Relaxed structures: CuAlO2

Biaxial strain was applied to CuAlO2 in the (0001) plane. Positive strain is tensile. The atoms and the rest of the lattice relaxed, so that the only stress is the imposed one.

CuAlO2 (R-3m), relaxed in WC (SIESTA):
{"group": "R-3m", "cell": {"a": 2.851, "c": 16.99}, "sites": [["Al", "3b", 0, 0, 0.5], ["Cu", "3a", 0, 0, 0], ["O", "6c", 0, 0, 0.1095]]}

CuAlO2 (R-3m), -1.6% biaxial strain in the (0001) plane, relaxed in PBEsol (VASP):
{"group": "R-3m", "cell": {"a": 2.805, "c": 17.014}, "sites": [["Al", "3b", 0, 0, 0.5], ["Cu", "3a", 0, 0, 0], ["O", "6c", 0, 0, 0.1092]]}

CuAlO2 (R-3m), -1.6% biaxial strain in the (0001) plane, relaxed in r2SCAN (VASP):
{"group": "R-3m", "cell": {"a": 2.796, "c": 17.049}, "sites": [["Al", "3b", 0, 0, 0.5], ["Cu", "3a", 0, 0, 0], ["O", "6c", 0, 0, 0.1095]]}

CuAlO2 (R-3m), -1.6% biaxial strain in the (0001) plane, relaxed in WC (SIESTA):
{"group": "R-3m", "cell": {"a": 2.806, "c": 17.073}, "sites": [["Al", "3b", 0, 0, 0.5], ["Cu", "3a", 0, 0, 0], ["O", "6c", 0, 0, 0.109]]}

CuAlO2 (R-3m), -0.8% biaxial strain in the (0001) plane, relaxed in PBEsol (VASP):
{"group": "R-3m", "cell": {"a": 2.828, "c": 16.97}, "sites": [["Al", "3b", 0, 0, 0.5], ["Cu", "3a", 0, 0, 0], ["O", "6c", 0, 0, 0.1094]]}

CuAlO2 (R-3m), -0.8% biaxial strain in the (0001) plane, relaxed in r2SCAN (VASP):
{"group": "R-3m", "cell": {"a": 2.819, "c": 17.009}, "sites": [["Al", "3b", 0, 0, 0.5], ["Cu", "3a", 0, 0, 0], ["O", "6c", 0, 0, 0.1097]]}

CuAlO2 (R-3m), -0.8% biaxial strain in the (0001) plane, relaxed in WC (SIESTA):
{"group": "R-3m", "cell": {"a": 2.828, "c": 17.032}, "sites": [["Al", "3b", 0, 0, 0.5], ["Cu", "3a", 0, 0, 0], ["O", "6c", 0, 0, 0.1093]]}

CuAlO2 (R-3m), +0.8% biaxial strain in the (0001) plane, relaxed in PBEsol (VASP):
{"group": "R-3m", "cell": {"a": 2.874, "c": 16.882}, "sites": [["Al", "3b", 0, 0, 0.5], ["Cu", "3a", 0, 0, 0], ["O", "6c", 0, 0, 0.1099]]}

CuAlO2 (R-3m), +0.8% biaxial strain in the (0001) plane, relaxed in r2SCAN (VASP):
{"group": "R-3m", "cell": {"a": 2.864, "c": 16.928}, "sites": [["Al", "3b", 0, 0, 0.5], ["Cu", "3a", 0, 0, 0], ["O", "6c", 0, 0, 0.1102]]}

CuAlO2 (R-3m), +0.8% biaxial strain in the (0001) plane, relaxed in WC (SIESTA):
{"group": "R-3m", "cell": {"a": 2.874, "c": 16.948}, "sites": [["Al", "3b", 0, 0, 0.5], ["Cu", "3a", 0, 0, 0], ["O", "6c", 0, 0, 0.1097]]}

CuAlO2 (R-3m), +1.6% biaxial strain in the (0001) plane, relaxed in PBEsol (VASP):
{"group": "R-3m", "cell": {"a": 2.896, "c": 16.838}, "sites": [["Al", "3b", 0, 0, 0.5], ["Cu", "3a", 0, 0, 0], ["O", "6c", 0, 0, 0.1101]]}

CuAlO2 (R-3m), +1.6% biaxial strain in the (0001) plane, relaxed in r2SCAN (VASP):
{"group": "R-3m", "cell": {"a": 2.887, "c": 16.887}, "sites": [["Al", "3b", 0, 0, 0.5], ["Cu", "3a", 0, 0, 0], ["O", "6c", 0, 0, 0.1104]]}

CuAlO2 (R-3m), +1.6% biaxial strain in the (0001) plane, relaxed in WC (SIESTA):
{"group": "R-3m", "cell": {"a": 2.897, "c": 16.907}, "sites": [["Al", "3b", 0, 0, 0.5], ["Cu", "3a", 0, 0, 0], ["O", "6c", 0, 0, 0.1099]]}

CuAlO2 (R-3m), +1.6% biaxial strain in the (0001) plane, other dimensions held, relaxed in PBEsol (VASP):
{"group": "R-3m", "cell": {"a": 2.896, "c": 16.924}, "sites": [["Al", "3b", 0, 0, 0.5], ["Cu", "3a", 0, 0, 0], ["O", "6c", 0, 0, 0.11]]}

CuAlO2 (R-3m), +1.6% biaxial strain in the (0001) plane, other dimensions held, relaxed in r2SCAN (VASP):
{"group": "R-3m", "cell": {"a": 2.887, "c": 16.968}, "sites": [["Al", "3b", 0, 0, 0.5], ["Cu", "3a", 0, 0, 0], ["O", "6c", 0, 0, 0.1103]]}

CuAlO2 (R-3m), +1.6% biaxial strain in the (0001) plane, other dimensions held, relaxed in WC (SIESTA):
{"group": "R-3m", "cell": {"a": 2.897, "c": 16.99}, "sites": [["Al", "3b", 0, 0, 0.5], ["Cu", "3a", 0, 0, 0], ["O", "6c", 0, 0, 0.1099]]}
